Relaxed structures: Ti5TaIn4

Films of Ti5TaIn4 were cut with (110) or (101) faces. Each has the bulk's composition, and bare surfaces. Indices refer to the conventional cell of the ordered crystal (P4/mmm). On the tetragonal axes of the simpler crystal in which In and Ta aren't told apart, (110) is of the type {110} and (101) is of the type {501}. The in-plane lattice was held at the bulk's, and all atoms relaxed.

Ti5TaIn4 (P4/mmm), relaxed in PBEsol:
{"group": "P4/mmm", "cell": {"a": 2.951, "c": 21.019}, "sites": [["In", "2h", 0.5, 0.5, 0.1001], ["In", "2h", 0.5, 0.5, 0.3], ["Ta", "1d", 0.5, 0.5, 0.5], ["Ti", "1a", 0, 0, 0], ["Ti", "2g", 0, 0, 0.1999], ["Ti", "2g", 0, 0, 0.4043]]}

The (110) surface of Ti5TaIn4 (P4/mmm), 8.3 Å film, relaxed in r2SCAN:
40
Lattice="21.2159 0 0 0 4.2112 0 0 0 19.2425" pbc="T T F"
In 2.117 0 6.293
In 6.399 0 6.261
In 14.817 0 6.261
In 19.099 0 6.293
Ti 4.233 2.106 6.547
Ti 16.983 2.106 6.547
Ti 0 2.106 6.588
Ti 8.628 2.106 6.707
Ti 12.588 2.106 6.707
Ta 10.608 0 6.94
In 2.121 2.106 8.536
In 6.283 2.106 8.509
In 14.933 2.106 8.509
In 19.095 2.106 8.536
Ti 0 0 8.577
Ti 4.231 0 8.554
Ti 8.394 0 8.645
Ti 12.822 0 8.645
Ti 16.985 0 8.554
Ta 10.608 2.106 8.732
Ta 10.608 0 10.511
Ti 8.394 2.106 10.597
Ti 12.822 2.106 10.597
In 2.121 0 10.707
In 6.283 0 10.733
In 14.933 0 10.733
In 19.095 0 10.707
Ti 0 2.106 10.666
Ti 4.231 2.106 10.689
Ti 16.985 2.106 10.689
Ta 10.608 2.106 12.302
Ti 8.628 0 12.535
Ti 12.588 0 12.535
Ti 0 0 12.654
Ti 4.233 0 12.696
Ti 16.983 0 12.696
In 2.117 2.106 12.95
In 19.099 2.106 12.95
In 6.399 2.106 12.982
In 14.817 2.106 12.982

The (110) surface of Ti5TaIn4 (P4/mmm), 8.3 Å film, relaxed in PBEsol:
40
Lattice="21.0185 0 0 0 4.173 0 0 0 19.2425" pbc="T T F"
In 2.088 0 6.308
In 6.325 0 6.291
In 14.694 0 6.291
In 18.93 0 6.308
Ti 0 2.086 6.608
Ti 4.176 2.086 6.578
Ti 16.842 2.086 6.578
Ti 8.548 2.086 6.762
Ti 12.471 2.086 6.762
Ta 10.509 0 6.965
In 2.092 2.086 8.546
In 6.211 2.086 8.522
In 14.808 2.086 8.522
In 18.927 2.086 8.546
Ti 0 0 8.588
Ti 4.173 0 8.566
Ti 16.846 0 8.566
Ti 8.302 0 8.656
Ti 12.716 0 8.656
Ta 10.509 2.086 8.748
Ta 10.509 0 10.494
Ti 8.302 2.086 10.586
Ti 12.716 2.086 10.586
In 2.092 0 10.696
In 6.211 0 10.721
In 14.808 0 10.721
In 18.927 0 10.696
Ti 0 2.086 10.655
Ti 4.173 2.086 10.676
Ti 16.846 2.086 10.676
Ta 10.509 2.086 12.277
Ti 8.548 0 12.481
Ti 12.471 0 12.481
Ti 0 0 12.635
Ti 4.176 0 12.665
Ti 16.842 0 12.665
In 2.088 2.086 12.934
In 18.93 2.086 12.934
In 6.325 2.086 12.951
In 14.694 2.086 12.951

The (101) surface of Ti5TaIn4 (P4/mmm), 11.7 Å film, relaxed in r2SCAN:
40
Lattice="21.4239 0 0 0 2.9778 0 0 0 24.0998" pbc="T T F"
In 2.041 1.489 6.553
Ti 11.942 0 6.767
Ti 16.809 0 7.166
In 6.201 1.489 7.164
Ti 21.31 0 7.811
In 14.388 1.489 7.794
Ta 9.942 1.489 7.879
Ti 3.91 0 8.344
In 18.895 1.489 8.518
Ti 7.862 0 9.061
Ti 12.06 0 9.352
In 1.646 1.489 9.585
Ti 16.47 0 9.755
In 5.583 1.489 10.232
Ti 20.687 0 10.591
Ta 9.83 1.489 10.661
In 14.148 1.489 10.876
Ti 3.361 0 11.485
In 18.348 1.489 11.561
Ti 7.551 0 11.969
Ti 11.833 0 12.13
In 1.037 1.489 12.539
Ti 16.023 0 12.615
In 5.236 1.489 13.223
Ta 9.554 1.489 13.439
Ti 20.121 0 13.508
In 13.801 1.489 13.868
Ti 2.914 0 14.345
In 17.738 1.489 14.515
Ti 7.325 0 14.748
Ti 11.522 0 15.039
In 0.489 1.489 15.581
Ti 15.474 0 15.756
Ta 9.443 1.489 16.221
Ti 19.498 0 16.289
In 4.996 1.489 16.306
Ti 2.576 0 16.934
In 13.183 1.489 16.936
Ti 7.442 0 17.333
In 17.343 1.489 17.546

The (101) surface of Ti5TaIn4 (P4/mmm), 11.7 Å film, relaxed in PBEsol:
40
Lattice="21.2246 0 0 0 2.9507 0 0 0 24.0998" pbc="T T F"
In 2.063 1.475 6.608
Ti 11.786 0 6.832
Ti 16.657 0 7.213
In 6.156 1.475 7.228
In 14.242 1.475 7.815
Ti 21.146 0 7.865
Ta 9.806 1.475 7.928
Ti 3.883 0 8.41
In 18.741 1.475 8.542
Ti 7.774 0 9.129
Ti 11.939 0 9.373
In 1.648 1.475 9.629
Ti 16.33 0 9.754
In 5.527 1.475 10.284
Ti 20.508 0 10.608
Ta 9.739 1.475 10.69
In 14.034 1.475 10.852
Ti 3.326 0 11.522
In 18.185 1.475 11.548
Ti 7.458 0 12.014
Ti 11.746 0 12.086
Ti 15.878 0 12.578
In 1.019 1.475 12.552
In 5.171 1.475 13.248
Ta 9.465 1.475 13.41
Ti 19.921 0 13.492
In 13.677 1.475 13.816
Ti 2.874 0 14.346
In 17.556 1.475 14.471
Ti 7.265 0 14.727
Ti 11.43 0 14.97
In 0.463 1.475 15.558
Ti 15.321 0 15.689
Ti 19.283 0 16.234
Ta 9.398 1.475 16.171
In 4.962 1.475 16.285
Ti 2.547 0 16.887
In 13.048 1.475 16.872
Ti 7.418 0 17.268
In 17.141 1.475 17.491
